Crystal record: CsRbPdBr6 (F-43m)

This crystal was built from Cs2PdCl6 (Fm-3m) by replacing 50% of the Cs by Rb in an ordered pattern, then replacing Cl by Br.

The geometry is from r2SCAN (VASP, 450 eV cutoff) under symmetry constraints. Single-point runs followed with the hybrid HSE06 (Quantum ESPRESSO). Values from PBEsol (GPAW) and the machine-learned potential PET-OMAD-S+D3(BJ) follow a separate relaxation.

Computing times, on virtual CPUs of a shared AMD EPYC server
Method | k-points | One run
r2SCAN (VASP) | 4×4×4 | not given
PBEsol (GPAW) | 4×4×4 | 94 s on 2 CPUs
SCAN (VASP) | 4×4×4 | not given
HSE06 (Quantum ESPRESSO) | 2×2×2 | not given
PET-OMAD-S+D3(BJ) | n/a | under 1 s on 1 CPU
One run is the wall time to compute the 9-atom cell from scratch, at fixed geometry with those k-points, plus any analysis of its bands, orbitals and charges, which differs between methods.

The formation energy's elemental references include the Br2 molecule.

data_CsRbPdBr6
_symmetry_space_group_name_H-M 'F-43m'
_symmetry_Int_Tables_number 216
_cell_length_a 10.625
_cell_length_b 10.625
_cell_length_c 10.625
_cell_angle_alpha 90
_cell_angle_beta 90
_cell_angle_gamma 90
loop_
_atom_site_label
_atom_site_fract_x
_atom_site_fract_y
_atom_site_fract_z
Br1 0 0 0.2348
Pd1 0 0 0
Rb1 0.25 0.25 0.75
Cs1 0.25 0.25 0.25

Pd has 6 Br at 2.50 Å.

Property | Method and value
Band gap (eV) | r2SCAN gives 0.79, HSE06 gives 1.48, PBEsol gives 0.50
Formation energy (eV/atom) | r2SCAN gives −1.294, PBEsol gives −1.167, PET-OMAD-S+D3(BJ) gives −1.278
Volume per atom (Å³) | r2SCAN gives 33.32, PBEsol gives 31.70, PET-OMAD-S+D3(BJ) gives 28.87
Bulk modulus (GPa) | PET-OMAD-S+D3(BJ) gives 20
Harmonic-mean electron mass (m_e) | r2SCAN gives 0.548

In r2SCAN the gap is nearly direct; the valence edge is mainly Br p; the conduction edge is mainly Pd d and Br p.

At 0 K, PET-OMAD-S+D3(BJ) finds no imaginary vibration in a supercell of 72 atoms.